Relaxed structures: In5PAs4

A uniaxial stress strained In5PAs4 along [100]. Positive strain is tensile. Indices refer to the conventional cell of the ordered crystal (I-4). On the cubic axes of the simpler crystal in which P and As aren't told apart, [100] is of the type <310>. The atoms and the rest of the lattice relaxed, so that the only stress is the imposed one.

In5PAs4 (I-4), -1% uniaxial strain along [100], relaxed in LDA (Quantum ESPRESSO):
{"group": "C2", "cell": {"a": 13.311, "b": 6.012, "c": 9.37, "beta": 134.51}, "sites": [["As", "4c", 0.1001, 0.5006, 0.8019], ["As", "4c", 0.2019, 0.0002, 0.6018], ["In", "2b", 0, 0.2496, 0.5], ["In", "4c", 0.0978, 0.7569, 0.2939], ["In", "4c", 0.196, 0.2422, 0.0981], ["P", "2a", 0, 0.0004, 0]]}

In5PAs4 (I-4), -2% uniaxial strain along [100], relaxed in LDA (Quantum ESPRESSO):
{"group": "C2", "cell": {"a": 13.235, "b": 6.038, "c": 9.276, "beta": 134.0}, "sites": [["As", "4c", 0.1001, 0.501, 0.8019], ["As", "4c", 0.2019, 0.0006, 0.6019], ["In", "2b", 0, 0.2492, 0.5], ["In", "4c", 0.0978, 0.7566, 0.2939], ["In", "4c", 0.1959, 0.2418, 0.0981], ["P", "2a", 0, 0.0007, 0]]}

In5PAs4 (I-4), -3% uniaxial strain along [100], relaxed in LDA (Quantum ESPRESSO):
{"group": "C2", "cell": {"a": 13.158, "b": 6.063, "c": 9.181, "beta": 133.47}, "sites": [["As", "4c", 0.1001, 0.5013, 0.8019], ["As", "4c", 0.202, 0.001, 0.6021], ["In", "2b", 0, 0.2488, 0.5], ["In", "4c", 0.0979, 0.7563, 0.294], ["In", "4c", 0.1959, 0.2415, 0.0981], ["P", "2a", 0, 0.001, 0]]}

In5PAs4 (I-4), -3% uniaxial strain along [100], other dimensions held, relaxed in LDA (Quantum ESPRESSO):
{"group": "C2", "cell": {"a": 13.186, "b": 5.988, "c": 9.181, "beta": 134.13}, "sites": [["As", "4c", 0.1001, 0.4981, 0.3982], ["As", "4c", 0.202, 0.9984, 0.8018], ["In", "2b", 0, 0.7517, 0.5], ["In", "4c", 0.0979, 0.2442, 0.9017], ["In", "4c", 0.1959, 0.7592, 0.2937], ["P", "2a", 0, 0.9985, 0]]}
